Crystal record: Mn6Co7Al16 (Fm-3m)

The starting structure is that of Ti6Co7Al16 (Fm-3m), with Ti replaced by Mn.

Method
VASP relaxed the atoms and the lattice in PBE, with PBE PAW potentials (Al, Mn_pv, Co), a 520 eV cutoff, Gaussian smearing of 0.1 eV and 4×4×4 k-points along the computed cell's own vectors. The spins are collinear and spin–orbit coupling is left out, so no moment has an orbital part. An atom's moment is the part within a sphere round it, so the atoms' moments needn't add up to the cell's. In a test, such moments on V to Ni lay typically 0.2 to 0.4 μB from measured ordered moments. In a test, a search of spin orders like the one below ended with antiparallel spins for three in four known antiferromagnets, and with parallel ones for seven in eight ferromagnets.

Computing times, on virtual CPUs of a shared server
Method | k-points | Work | Runs | Total CPU time
PBE (VASP) | 4×4×4 | 1 cell of 29 atoms, relaxed | 8 | 6.2 h
A total includes any relaxation, mostly from another method's geometry, and further runs for band edges, spin states, other properties or references, whose cells and meshes can differ.

The PBE formation energy is against the pure elements, each relaxed by the same method, and has no fitted corrections. In a test on known compounds, such values lay typically 0.05 eV per atom from measured enthalpies, and over 0.18 in one case of ten. It doesn't show whether the crystal is stable against other compounds.

Results
Net spin moment of the 29-atom cell: PBE gives 13.77 μB
Formation energy: PBE gives −0.332 eV/atom
Volume: PBE gives 13.37 Å³ per atom

In PBE the state given has parallel spins, and no gap or one of under 0.1 eV. Its spins started with sizes of 4 μB on Mn and 2.5 μB on Co. The crystal was first relaxed from a start with parallel spins, and two other patterns of signs were then tried at that geometry. The first state is the one given. The nearest other had antiparallel spins that don't cancel, with a net moment of 9.63 μB for this cell, and lay 23 meV per atom of Co or Mn above it. An order that wasn't tried may lie lower. The relaxation kept the symmetry of the atoms and their starting spins. Any distortions of under 0.02 Å were then averaged out.

Structure
The crystal is cubic (Fm-3m). Its 29-atom cell in extended XYZ format, in Å:
29
Lattice="0 5.7883 5.7883 5.7883 0 5.7883 5.7883 5.7883 0" pbc="T T T"
Al 7.22 7.22 10.145
Al 7.22 10.145 7.22
Al 10.145 7.22 7.22
Al 10.145 10.145 10.145
Al 4.357 4.357 1.432
Al 4.357 1.432 4.357
Al 1.432 4.357 4.357
Al 1.432 1.432 1.432
Al 4.148 4.148 7.428
Al 4.148 7.428 4.148
Al 7.428 4.148 4.148
Al 7.428 7.428 7.428
Al 7.428 7.428 4.148
Al 7.428 4.148 7.428
Al 4.148 7.428 7.428
Al 4.148 4.148 4.148
Mn 5.788 5.788 8.503
Mn 5.788 3.074 5.788
Mn 3.074 5.788 5.788
Mn 5.788 5.788 3.074
Mn 5.788 8.503 5.788
Mn 8.503 5.788 5.788
Co 0 0 0
Co 2.894 2.894 0
Co 2.894 5.788 2.894
Co 5.788 2.894 2.894
Co 2.894 2.894 5.788
Co 2.894 0 2.894
Co 0 2.894 2.894

Spin moments in μB, in the same order of atoms:
PBE: −0.03 −0.03 −0.03 −0.03 −0.03 −0.03 −0.03 −0.03 −0.03 −0.03 −0.03 −0.03 −0.03 −0.03 −0.03 −0.03 2.47 2.47 2.47 2.47 2.47 2.47 0.39 −0.12 −0.12 −0.12 −0.12 −0.12 −0.12